Relaxed structures: VMo3N4

Biaxial strain was applied to VMo3N4 in the (0001) plane. Positive strain is tensile. The atoms and the rest of the lattice relaxed, so that the only stress is the imposed one.

VMo3N4 (P-3m1), -1% biaxial strain in the (0001) plane, relaxed in r2SCAN (VASP):
{"group": "P-3m1", "cell": {"a": 2.807, "c": 11.21}, "sites": [["Mo", "1a", 0, 0, 0], ["Mo", "2c", 0, 0, 0.2571], ["N", "2d", "1/3", "2/3", 0.6185], ["N", "2d", "1/3", "2/3", 0.8662], ["V", "1b", 0, 0, 0.5]]}

VMo3N4 (P-3m1), -1% biaxial strain in the (0001) plane, relaxed in PBEsol (VASP):
{"group": "P-3m1", "cell": {"a": 2.787, "c": 11.136}, "sites": [["Mo", "1a", 0, 0, 0], ["Mo", "2c", 0, 0, 0.2567], ["N", "2d", "1/3", "2/3", 0.6187], ["N", "2d", "1/3", "2/3", 0.8674], ["V", "1b", 0, 0, 0.5]]}

VMo3N4 (P-3m1), +1% biaxial strain in the (0001) plane, relaxed in r2SCAN (VASP):
{"group": "P-3m1", "cell": {"a": 2.863, "c": 11.09}, "sites": [["Mo", "1a", 0, 0, 0], ["Mo", "2c", 0, 0, 0.257], ["N", "2d", "1/3", "2/3", 0.6185], ["N", "2d", "1/3", "2/3", 0.8663], ["V", "1b", 0, 0, 0.5]]}

VMo3N4 (P-3m1), +1% biaxial strain in the (0001) plane, relaxed in PBEsol (VASP):
{"group": "P-3m1", "cell": {"a": 2.844, "c": 11.015}, "sites": [["Mo", "1a", 0, 0, 0], ["Mo", "2c", 0, 0, 0.2566], ["N", "2d", "1/3", "2/3", 0.619], ["N", "2d", "1/3", "2/3", 0.8675], ["V", "1b", 0, 0, 0.5]]}

VMo3N4 (P-3m1), +2% biaxial strain in the (0001) plane, relaxed in r2SCAN (VASP):
{"group": "P-3m1", "cell": {"a": 2.892, "c": 11.028}, "sites": [["Mo", "1a", 0, 0, 0], ["Mo", "2c", 0, 0, 0.257], ["N", "2d", "1/3", "2/3", 0.6184], ["N", "2d", "1/3", "2/3", 0.8665], ["V", "1b", 0, 0, 0.5]]}

VMo3N4 (P-3m1), +2% biaxial strain in the (0001) plane, relaxed in PBEsol (VASP):
{"group": "P-3m1", "cell": {"a": 2.872, "c": 10.954}, "sites": [["Mo", "1a", 0, 0, 0], ["Mo", "2c", 0, 0, 0.2565], ["N", "2d", "1/3", "2/3", 0.619], ["N", "2d", "1/3", "2/3", 0.8676], ["V", "1b", 0, 0, 0.5]]}

VMo3N4 (P-3m1), +2% biaxial strain in the (0001) plane, other dimensions held, relaxed in r2SCAN (VASP):
{"group": "P-3m1", "cell": {"a": 2.892, "c": 11.15}, "sites": [["Mo", "1a", 0, 0, 0], ["Mo", "2c", 0, 0, 0.2569], ["N", "2d", "1/3", "2/3", 0.6189], ["N", "2d", "1/3", "2/3", 0.8661], ["V", "1b", 0, 0, 0.5]]}

VMo3N4 (P-3m1), +2% biaxial strain in the (0001) plane, other dimensions held, relaxed in PBEsol (VASP):
{"group": "P-3m1", "cell": {"a": 2.872, "c": 11.078}, "sites": [["Mo", "1a", 0, 0, 0], ["Mo", "2c", 0, 0, 0.2564], ["N", "2d", "1/3", "2/3", 0.6194], ["N", "2d", "1/3", "2/3", 0.8674], ["V", "1b", 0, 0, 0.5]]}
